Crystal record: Sr2Ni2Sn (C2/c)

The starting structure is that of Eu2Pd2In (C2/c), with Pd replaced by Ni, Eu replaced by Sr, and In replaced by Sn.

VASP relaxed the atoms and the lattice in PBE, with PBE PAW potentials (Ni_pv, Sr_sv, Sn_d), a 520 eV cutoff, Gaussian smearing of 0.1 eV and 5×5×4 k-points along the computed cell's own vectors. The spins are collinear and spin–orbit coupling is left out, so no moment has an orbital part. An atom's moment is the part within a sphere round it, so the atoms' moments needn't add up to the cell's.

Computing times, on virtual CPUs of a shared Intel Xeon server
Method | k-points | Work | Runs | Total CPU time
PBE (VASP) | 5×5×4 | 1 cell of 10 atoms, relaxed | 7 | 14 h
A total includes any relaxation, mostly from another method's geometry, and further runs for band edges, spin states, other properties or references, whose cells and meshes can differ.

The PBE formation energy is against the pure elements, each relaxed by the same method, and has no fitted corrections. In a test on known compounds, such values lay typically 0.05 eV per atom from measured enthalpies, and over 0.18 in one case of ten. It doesn't show whether the crystal is stable against other compounds.

The crystal is monoclinic, C2/c (No. 15), with a = 10.023 Å, b = 5.992 Å, c = 8.103 Å, β = 102.5°. These and the sites are of the conventional cell, and the computed one has 10 atoms.

Element | Site | Position | Spin moment in PBE (μB)
Ni | 8f | 0.1413, 0.1432, 0.4995 | 0.00
Sr | 8f | 0.1480, 0.3658, 0.1463 | 0.00
Sn | 4e | 0, 0.1159, 3/4 | 0.00

Property | Method and value
Net spin moment of the 10-atom cell | PBE gives 0.00 μB
Formation energy | PBE gives −0.276 eV/atom
Volume | PBE gives 23.76 Å³ per atom

In PBE the state given has no atom with a moment of 0.1 μB or more, and no gap or one of under 0.1 eV. Its spins started with sizes of 1.5 μB on Ni. The crystal was first relaxed from a start with parallel spins, and two other patterns of signs were then tried at that geometry. Both ended with much the same moments as the first. An order that wasn't tried may lie lower. The relaxation kept the symmetry of the atoms and their starting spins. Any distortions of under 0.02 Å were then averaged out.